Relaxed structures: MgGeAs2

Films of MgGeAs2 with (110) faces were cut to different thicknesses. Each has the bulk's composition, and bare surfaces. Indices refer to the conventional cell of the ordered crystal (I-42d). The in-plane lattice was held at the bulk's, and all atoms relaxed.

MgGeAs2 (I-42d), relaxed in LDA (SIESTA):
{"group": "I-42d", "cell": {"a": 5.948, "c": 11.089}, "sites": [["As", "8d", 0.2275, 0.75, 0.125], ["Ge", "4a", 0, 0, 0], ["Mg", "4b", 0, 0, 0.5]]}

The (110) surface of MgGeAs2 (I-42d), 4.2 Å film, relaxed in PBEsol (GPAW):
8
Lattice="6.9596 -0.0014 0 -1.8303 6.7147 0 0 0 15.3218" pbc="T T F"
As 5.774 1.053 6.08
As 1.118 4.294 6.69
Ge 6.033 3.066 7.22
Mg 2.096 6.691 7.561
Mg -1.384 6.692 7.761
Ge 2.554 3.067 8.102
As 4.598 4.293 8.632
As 2.294 1.054 9.242

The (110) surface of MgGeAs2 (I-42d), 4.2 Å film, relaxed in LDA (SIESTA):
8
Lattice="6.9594 -0.0244 0 -1.8525 6.7084 0 0 0 15.3218" pbc="T T F"
As 5.755 1.024 6.088
As 1.11 4.291 6.681
Ge 6.024 3.042 7.228
Mg 2.081 6.669 7.592
Mg -1.398 6.681 7.73
Ge 2.544 3.054 8.093
As 4.59 4.279 8.641
As 2.276 1.037 9.233

The (110) surface of MgGeAs2 (I-42d), 6.3 Å film, relaxed in PBEsol (GPAW):
12
Lattice="6.9596 -0.0014 0 -1.8303 6.7147 0 0 0 17.4333" pbc="T T F"
As 5.881 0.835 6.231
As 1.389 3.944 6.551
Ge 6.132 3.015 6.981
Mg 1.718 6.571 7.019
As 4.73 4.31 8.436
Mg 6.639 0.244 8.717
Ge 2.431 3.459 8.717
As 2.214 1.016 8.998
Mg -0.759 3.329 10.414
Ge 3.831 0.005 10.452
As 1.689 4.337 10.883
As 5.869 0.819 11.203

The (110) surface of MgGeAs2 (I-42d), 6.3 Å film, relaxed in LDA (SIESTA):
12
Lattice="6.9594 -0.0244 0 -1.8525 6.7084 0 0 0 17.4333" pbc="T T F"
As 5.885 0.806 6.237
As 1.391 3.935 6.542
Ge 6.118 3.002 6.967
Mg 1.692 6.56 7.011
As 4.728 4.295 8.445
Mg 6.624 0.232 8.717
Ge 2.422 3.443 8.717
As 2.206 0.994 8.988
Mg -0.778 3.328 10.422
Ge 3.818 -0.008 10.466
As 1.676 4.308 10.891
As 5.876 0.794 11.197

The (110) surface of MgGeAs2 (I-42d), 8.4 Å film, relaxed in PBEsol (GPAW):
16
Lattice="6.9596 -0.0014 0 -1.8303 6.7147 0 0 0 19.5449" pbc="T T F"
As 5.969 0.94 6.178
As 1.422 3.971 6.515
Mg 1.89 6.573 7.01
Ge -0.77 3.063 7.093
Mg 6.817 0.233 8.589
Ge 2.468 3.434 8.648
As 4.778 4.285 8.621
As 2.339 0.995 8.879
As 1.424 4.352 10.665
Ge 3.383 0.076 10.897
As 5.693 0.927 10.924
Mg 5.902 3.591 10.956
Mg 2.805 3.216 12.535
Ge -1.685 6.42 12.452
As 2.337 0.614 13.03
As 5.054 4.298 13.367

The (110) surface of MgGeAs2 (I-42d), 8.4 Å film, relaxed in LDA (SIESTA):
16
Lattice="6.9594 -0.0244 0 -1.8525 6.7084 0 0 0 19.5449" pbc="T T F"
As 5.976 0.905 6.192
As 1.421 3.963 6.513
Mg 1.864 6.563 7.007
Ge -0.783 3.068 7.088
Mg 6.807 0.214 8.602
As 4.766 4.268 8.625
Ge 2.453 3.416 8.652
As 2.329 0.972 8.872
As 1.403 4.326 10.673
Ge 3.38 0.062 10.893
As 5.692 0.913 10.92
Mg 5.881 3.568 10.943
Mg 2.791 3.209 12.538
Ge -1.71 6.422 12.457
As 2.347 0.609 13.032
As 5.05 4.259 13.353

The (110) surface of MgGeAs2 (I-42d), 10.6 Å film, relaxed in PBEsol (GPAW):
20
Lattice="6.9596 -0.0014 0 -1.8303 6.7147 0 0 0 21.6565" pbc="T T F"
As 6.007 0.891 6.137
As 1.427 3.956 6.612
Mg 1.919 6.572 6.98
Ge -0.774 3.005 7.074
Mg 6.854 0.176 8.555
As 4.774 4.257 8.569
As 2.357 0.985 8.836
Ge 2.464 3.424 8.751
Ge 3.4 0.06 10.828
Mg 5.912 3.457 10.828
As 1.447 4.331 10.801
As 5.726 0.821 10.855
As 2.233 0.823 12.82
Ge 6.868 0.078 12.905
Mg 2.366 3.412 13.101
As 4.841 4.345 13.088
Ge -0.538 3.314 14.582
Mg 1.857 6.492 14.677
As 6.082 0.938 15.045
As 1.453 4.041 15.519

The (110) surface of MgGeAs2 (I-42d), 10.6 Å film, relaxed in LDA (SIESTA):
20
Lattice="6.9594 -0.0244 0 -1.8525 6.7084 0 0 0 21.6565" pbc="T T F"
As 6.014 0.861 6.154
As 1.432 3.95 6.608
Mg 1.894 6.565 6.98
Ge -0.783 3.013 7.072
Mg 6.849 0.159 8.568
As 4.771 4.242 8.582
As 2.35 0.969 8.833
Ge 2.456 3.411 8.757
Ge 3.396 0.052 10.828
Mg 5.897 3.434 10.828
As 1.424 4.314 10.805
As 5.725 0.81 10.852
As 2.236 0.82 12.823
Ge 6.867 0.051 12.9
Mg 2.347 3.4 13.089
As 4.821 4.308 13.075
Ge -0.56 3.305 14.585
Mg 1.824 6.473 14.676
As 6.078 0.898 15.048
As 1.451 4.022 15.502
